Relaxed structures: Ba2Pd4Sn3Bi

In Ba2Pd4Sn3Bi, one Sn atom in 9 (4-fold site) was replaced by Mg or Cd. All runs used one cell of 30 atoms, in which the atoms and the lattice relaxed.

Ba2Pd4Sn3Bi (P-4m2), relaxed in PBEsol:
{"group": "P-4m2", "cell": {"a": 4.797, "c": 10.554}, "sites": [["Ba", "2g", 0, 0.5, 0.7554], ["Bi", "1d", 0, 0, 0.5], ["Pd", "1a", 0, 0, 0], ["Pd", "1b", 0.5, 0.5, 0], ["Pd", "2g", 0, 0.5, 0.3668], ["Sn", "1c", 0.5, 0.5, 0.5], ["Sn", "2g", 0, 0.5, 0.1127]]}

Mg substituting for Sn (4-fold site) in Ba2Pd4Sn3Bi (P-4m2), 1 in 9, relaxed in PBEsol:
{"group": "C222", "cell": {"a": 6.739, "b": 20.125, "c": 10.707}, "sites": [["Ba", "4k", 0.25, 0.25, 0.2456], ["Ba", "8l", 0.2465, 0.4164, 0.7572], ["Bi", "2c", 0, 0.5, 0.5], ["Bi", "4h", 0, 0.163, 0.5], ["Mg", "2d", 0, 0, 0.5], ["Pd", "2a", 0, 0, 0], ["Pd", "2b", 0, 0.5, 0], ["Pd", "4g", 0, 0.1687, 0], ["Pd", "4g", 0, 0.3326, 0], ["Pd", "4k", 0.25, 0.25, 0.6302], ["Pd", "8l", 0.2446, 0.4163, 0.3627], ["Sn", "4h", 0, 0.3327, 0.5], ["Sn", "4k", 0.25, 0.25, 0.8822], ["Sn", "8l", 0.2472, 0.0838, 0.1129]]}

Mg substituting for Sn (4-fold site) in Ba2Pd4Sn3Bi (P-4m2), 1 in 9, relaxed in r2SCAN:
{"group": "C222", "cell": {"a": 6.81, "b": 20.427, "c": 10.78}, "sites": [["Ba", "4k", 0.25, 0.25, 0.2458], ["Ba", "8l", 0.2461, 0.4161, 0.7568], ["Bi", "2c", 0, 0.5, 0.5], ["Bi", "4h", 0, 0.1627, 0.5], ["Mg", "2d", 0, 0, 0.5], ["Pd", "2a", 0, 0, 0], ["Pd", "2b", 0, 0.5, 0], ["Pd", "4g", 0, 0.1682, 0], ["Pd", "4g", 0, 0.3331, 0], ["Pd", "4k", 0.25, 0.25, 0.6303], ["Pd", "8l", 0.245, 0.4164, 0.3625], ["Sn", "4h", 0, 0.3326, 0.5], ["Sn", "4k", 0.25, 0.25, 0.8857], ["Sn", "8l", 0.2471, 0.0834, 0.111]]}

Mg substituting for Sn (4-fold site) in Ba2Pd4Sn3Bi (P-4m2), 1 in 9, relaxed in HSE06:
{"group": "C222", "cell": {"a": 6.818, "b": 20.613, "c": 10.672}, "sites": [["Ba", "4k", 0.25, 0.25, 0.7537], ["Ba", "8l", 0.2455, 0.0846, 0.2453], ["Bi", "2d", 0, 0, 0.5], ["Bi", "4h", 0, 0.3357, 0.5], ["Mg", "2c", 0, 0.5, 0.5], ["Pd", "2a", 0, 0, 0], ["Pd", "2b", 0, 0.5, 0], ["Pd", "4g", 0, 0.1651, 0], ["Pd", "4g", 0, 0.3336, 0], ["Pd", "4k", 0.25, 0.25, 0.3659], ["Pd", "8l", 0.2458, 0.084, 0.6373], ["Sn", "4h", 0, 0.1679, 0.5], ["Sn", "4k", 0.25, 0.25, 0.1073], ["Sn", "8l", 0.247, 0.4174, 0.8912]]}

Cd substituting for Sn (4-fold site) in Ba2Pd4Sn3Bi (P-4m2), 1 in 9, relaxed in PBEsol:
{"group": "C222", "cell": {"a": 6.763, "b": 20.3, "c": 10.598}, "sites": [["Ba", "4k", 0.25, 0.25, 0.7556], ["Ba", "8l", 0.2494, 0.0831, 0.2449], ["Bi", "2d", 0, 0, 0.5], ["Bi", "4h", 0, 0.3357, 0.5], ["Cd", "2c", 0, 0.5, 0.5], ["Pd", "2a", 0, 0, 0], ["Pd", "2b", 0, 0.5, 0], ["Pd", "4g", 0, 0.1672, 0], ["Pd", "4g", 0, 0.3321, 0], ["Pd", "4k", 0.25, 0.25, 0.3687], ["Pd", "8l", 0.242, 0.085, 0.6366], ["Sn", "4h", 0, 0.1681, 0.5], ["Sn", "4k", 0.25, 0.25, 0.1155], ["Sn", "8l", 0.2489, 0.4164, 0.888]]}

Cd substituting for Sn (4-fold site) in Ba2Pd4Sn3Bi (P-4m2), 1 in 9, relaxed in r2SCAN:
{"group": "C222", "cell": {"a": 6.84, "b": 20.592, "c": 10.673}, "sites": [["Ba", "4k", 0.25, 0.25, 0.7554], ["Ba", "8l", 0.2487, 0.0834, 0.2455], ["Bi", "2d", 0, 0, 0.5], ["Bi", "4h", 0, 0.3355, 0.5], ["Cd", "2c", 0, 0.5, 0.5], ["Pd", "2a", 0, 0, 0], ["Pd", "2b", 0, 0.5, 0], ["Pd", "4g", 0, 0.1665, 0], ["Pd", "4g", 0, 0.3327, 0], ["Pd", "4k", 0.25, 0.25, 0.3678], ["Pd", "8l", 0.2417, 0.0853, 0.637], ["Sn", "4h", 0, 0.1684, 0.5], ["Sn", "4k", 0.25, 0.25, 0.1119], ["Sn", "8l", 0.2486, 0.4168, 0.8899]]}

Cd substituting for Sn (4-fold site) in Ba2Pd4Sn3Bi (P-4m2), 1 in 9, relaxed in HSE06:
{"group": "C222", "cell": {"a": 6.841, "b": 20.71, "c": 10.612}, "sites": [["Ba", "4k", 0.25, 0.25, 0.7546], ["Ba", "8l", 0.2482, 0.0839, 0.2471], ["Bi", "2d", 0, 0, 0.5], ["Bi", "4h", 0, 0.3347, 0.5], ["Cd", "2c", 0, 0.5, 0.5], ["Pd", "2a", 0, 0, 0], ["Pd", "2b", 0, 0.5, 0], ["Pd", "4g", 0, 0.1657, 0], ["Pd", "4g", 0, 0.3335, 0], ["Pd", "4k", 0.25, 0.25, 0.3651], ["Pd", "8l", 0.2409, 0.086, 0.6381], ["Sn", "4h", 0, 0.1689, 0.5], ["Sn", "4k", 0.25, 0.25, 0.1072], ["Sn", "8l", 0.2485, 0.4172, 0.8924]]}
